Relaxed structures: Ta2W3Ge2Si8

The amount of Ga in Ta2W3Ge2Si8 was varied, by putting it in place of one Ge atom in cells of 45 and 30 atoms. In each cell the atoms and the lattice relaxed.

Ta2W3Ge2Si8 (Fmm2), relaxed in PBEsol:
{"group": "Fmm2", "cell": {"a": 4.593, "b": 22.95, "c": 8.001}, "sites": [["Ge", "8c", 0, 0.2002, 0.333], ["Si", "4a", 0, 0, 0.3348], ["Si", "4a", 0, 0, 0.667], ["Si", "8c", 0, 0.0985, 0.1653], ["Si", "8c", 0, 0.0998, 0.8344], ["Si", "8c", 0, 0.1994, 0.664], ["Ta", "8c", 0, 0.0992, 0.5011], ["W", "4a", 0, 0, 0], ["W", "8c", 0, 0.1996, 0.0013]]}

Ta2W3Ge2Si8 (Fmm2), relaxed in r2SCAN+rVV10:
{"group": "Fmm2", "cell": {"a": 4.6, "b": 22.986, "c": 7.984}, "sites": [["Ge", "8c", 0, 0.2003, 0.3331], ["Si", "4a", 0, 0, 0.335], ["Si", "4a", 0, 0, 0.6669], ["Si", "8c", 0, 0.0985, 0.1652], ["Si", "8c", 0, 0.0998, 0.8345], ["Si", "8c", 0, 0.1994, 0.6639], ["Ta", "8c", 0, 0.0992, 0.5011], ["W", "4a", 0, 0, 0], ["W", "8c", 0, 0.1996, 0.0012]]}

Ga substituting for Ge in Ta2W3Ge2Si8 (Fmm2), 16.7% Ga, relaxed in r2SCAN:
45
Lattice="6.9089 0.0002 -4.0061 -6.9089 0.0002 -4.0061 0 11.5057 -4.0068" pbc="T T T"
Si 0 9.208 -10.693
Si 0.003 6.915 -9.328
Si -2.303 9.237 -9.337
Si 2.304 9.237 -9.338
W 0.024 4.59 -8.036
W -2.303 6.943 -8.036
W 2.301 6.922 -8.023
Ta -4.607 9.225 -8.022
Ta 0.001 9.225 -8.022
Ta 4.606 9.222 -8.024
W 2.302 11.504 -8.013
Si -0.014 2.313 -6.686
Ga -2.303 4.614 -6.66
Ge 2.305 4.609 -6.673
Ge -4.595 6.882 -6.678
Ge -0.011 6.882 -6.678
Ge 4.606 6.891 -6.675
Si -2.303 9.209 -6.685
Si 2.303 9.208 -6.686
Si -0.001 0.002 -5.346
Si -2.303 2.292 -5.336
Si 2.302 2.269 -5.332
Si -4.585 4.585 -5.325
Si -0.021 4.585 -5.325
Si 4.606 4.593 -5.272
Si -2.303 6.891 -5.324
Si 2.3 6.915 -5.322
Si -0.001 9.237 -5.332
W -2.303 0.002 -4.009
Ta -4.609 2.276 -4.014
Ta 0.003 2.276 -4.014
Ta 4.606 2.264 -4.024
W -2.303 4.59 -3.995
W 2.279 4.59 -4.03
W 0.002 6.922 -4.017
W 0.001 11.504 -4.007
Si -4.607 0 -2.683
Si 0.001 0 -2.683
Si 4.606 0.001 -2.681
Si -2.303 2.301 -2.677
Si 2.317 2.313 -2.68
Ge -0.002 4.609 -2.666
Si -2.303 0 -1.34
Si 2.304 0.002 -1.339
Si 0.001 2.269 -1.326

Ga substituting for Ge in Ta2W3Ge2Si8 (Fmm2), 16.7% Ga, relaxed in PBEsol:
45
Lattice="6.8825 0.0002 -4.0097 -6.8825 0.0002 -4.0097 0 11.464 -4.0103" pbc="T T T"
Si 0 9.174 -10.7
Si 0.003 6.889 -9.338
Si -2.294 9.202 -9.348
Si 2.295 9.202 -9.349
W 0.023 4.574 -8.042
W -2.294 6.916 -8.043
W 2.292 6.896 -8.03
Ta -4.589 9.19 -8.029
Ta 0.001 9.19 -8.029
Ta 4.588 9.188 -8.031
W 2.293 11.462 -8.02
Si -0.013 2.303 -6.69
Ga -2.294 4.597 -6.666
Ge 2.296 4.592 -6.676
Ge -4.578 6.86 -6.682
Ge -0.01 6.86 -6.682
Ge 4.588 6.867 -6.679
Si -2.294 9.175 -6.688
Si 2.294 9.174 -6.69
Si -0.001 0.002 -5.352
Si -2.294 2.285 -5.342
Si 2.293 2.262 -5.339
Si -4.567 4.569 -5.332
Si -0.021 4.569 -5.332
Si 4.588 4.576 -5.28
Si -2.294 6.866 -5.331
Si 2.291 6.889 -5.328
Si -0.001 9.201 -5.339
W -2.294 0.002 -4.012
Ta -4.591 2.269 -4.017
Ta 0.003 2.269 -4.017
Ta 4.588 2.257 -4.027
W -2.294 4.575 -3.999
W 2.271 4.574 -4.033
W 0.002 6.895 -4.02
W 0.001 11.462 -4.01
Si -4.589 0 -2.683
Si 0.001 0 -2.683
Si 4.588 0.001 -2.681
Si -2.294 2.293 -2.677
Si 2.307 2.303 -2.68
Ge -0.002 4.592 -2.667
Si -2.294 -0.001 -1.343
Si 2.295 0.002 -1.342
Si 0.001 2.262 -1.329

Ga substituting for Ge in Ta2W3Ge2Si8 (Fmm2), 16.7% Ga, relaxed in r2SCAN+rVV10:
45
Lattice="6.8941 0.0002 -4.0007 -6.8941 0.0002 -4.0007 0 11.4809 -4.0014" pbc="T T T"
Si 0 9.188 -10.677
Si 0.003 6.9 -9.317
Si -2.298 9.216 -9.326
Si 2.299 9.216 -9.327
W 0.023 4.581 -8.025
W -2.298 6.927 -8.025
W 2.296 6.907 -8.012
Ta -4.597 9.204 -8.011
Ta 0.001 9.204 -8.011
Ta 4.596 9.201 -8.013
W 2.297 11.479 -8.002
Si -0.014 2.308 -6.676
Ga -2.298 4.604 -6.652
Ge 2.3 4.599 -6.663
Ge -4.585 6.868 -6.669
Ge -0.011 6.868 -6.669
Ge 4.596 6.876 -6.665
Si -2.298 9.189 -6.675
Si 2.298 9.188 -6.676
Si -0.001 0.002 -5.339
Si -2.298 2.288 -5.33
Si 2.297 2.265 -5.326
Si -4.575 4.576 -5.32
Si -0.021 4.576 -5.32
Si 4.596 4.583 -5.267
Si -2.298 6.875 -5.318
Si 2.295 6.899 -5.316
Si -0.001 9.216 -5.326
W -2.298 0.002 -4.003
Ta -4.599 2.272 -4.008
Ta 0.003 2.272 -4.008
Ta 4.596 2.26 -4.019
W -2.298 4.581 -3.989
W 2.275 4.58 -4.024
W 0.002 6.906 -4.011
W 0.001 11.479 -4.001
Si -4.597 0 -2.678
Si 0.001 0 -2.678
Si 4.596 0.001 -2.676
Si -2.298 2.297 -2.673
Si 2.312 2.307 -2.675
Ge -0.002 4.599 -2.662
Si -2.298 0 -1.339
Si 2.299 0.002 -1.338
Si 0.001 2.264 -1.325

Ga substituting for Ge in Ta2W3Ge2Si8 (Fmm2), 25% Ga, relaxed in r2SCAN:
30
Lattice="-4.6064 0 0 2.3032 -0.0005 4.0082 0 23.0067 -0.0026" pbc="T T T"
W -2.303 11.509 -0.001
Si 0 2.293 1.324
Ge -2.303 4.608 1.336
Ge 0 6.896 1.337
Si -2.303 9.213 1.325
Si 0 11.508 1.328
Si -2.303 13.84 1.33
Ge -2.303 18.361 1.331
Si 0 20.702 1.325
Si -2.303 23.001 1.319
Ga 0 16.117 1.356
Si -2.303 2.263 2.683
Si 0 4.586 2.695
Si -2.303 6.917 2.695
Si 0 9.242 2.684
Si -2.303 11.509 2.665
Si 0 13.802 2.674
Si -2.303 16.09 2.725
Si 0 18.384 2.682
Si -2.303 20.728 2.677
Si 0 23.002 2.664
Ta 0 2.278 3.997
W -2.303 4.59 3.996
W 0 6.913 3.996
Ta -2.303 9.223 3.998
Ta -2.303 13.759 3.995
W 0 16.085 3.992
W -2.303 18.459 3.984
Ta 0 20.721 3.994
W -2.303 22.999 4.003

Ga substituting for Ge in Ta2W3Ge2Si8 (Fmm2), 25% Ga, relaxed in PBEsol:
30
Lattice="-4.5892 0 0 2.2946 -0.0005 4.0115 0 22.9215 -0.0027" pbc="T T T"
W -2.295 11.466 0
Si 0 2.285 1.328
Ge -2.295 4.59 1.339
Ge 0 6.871 1.34
Si -2.295 9.179 1.329
Si 0 11.466 1.331
Si -2.295 13.785 1.333
Ge -2.295 18.297 1.334
Si 0 20.625 1.329
Si -2.295 22.916 1.323
Ga 0 16.057 1.358
Si -2.295 2.256 2.683
Si 0 4.57 2.695
Si -2.295 6.891 2.695
Si 0 9.207 2.684
Si -2.295 11.467 2.666
Si 0 13.751 2.674
Si -2.295 16.031 2.724
Si 0 18.316 2.682
Si -2.295 20.65 2.676
Si 0 22.916 2.665
Ta 0 2.271 4
W -2.295 4.574 3.999
W 0 6.887 4
Ta -2.295 9.187 4.002
Ta -2.295 13.711 3.999
W 0 16.027 3.996
W -2.295 18.388 3.988
Ta 0 20.643 3.997
W -2.295 22.915 4.006

Ga substituting for Ge in Ta2W3Ge2Si8 (Fmm2), 25% Ga, relaxed in r2SCAN+rVV10:
30
Lattice="-4.5964 0 0 2.2982 -0.0005 4.0029 0 22.9564 -0.0027" pbc="T T T"
W -2.298 11.484 -0.001
Si 0 2.288 1.324
Ge -2.298 4.598 1.335
Ge 0 6.881 1.336
Si -2.298 9.193 1.325
Si 0 11.483 1.327
Si -2.298 13.809 1.329
Ge -2.298 18.322 1.33
Si 0 20.656 1.325
Si -2.298 22.951 1.319
Ga 0 16.082 1.354
Si -2.298 2.258 2.678
Si 0 4.577 2.691
Si -2.298 6.901 2.69
Si 0 9.221 2.679
Si -2.298 11.484 2.661
Si 0 13.772 2.669
Si -2.298 16.055 2.719
Si 0 18.343 2.677
Si -2.298 20.682 2.672
Si 0 22.952 2.66
Ta 0 2.274 3.992
W -2.298 4.581 3.991
W 0 6.897 3.991
Ta -2.298 9.202 3.993
Ta -2.298 13.731 3.99
W 0 16.051 3.987
W -2.298 18.417 3.979
Ta 0 20.675 3.989
W -2.298 22.949 3.998
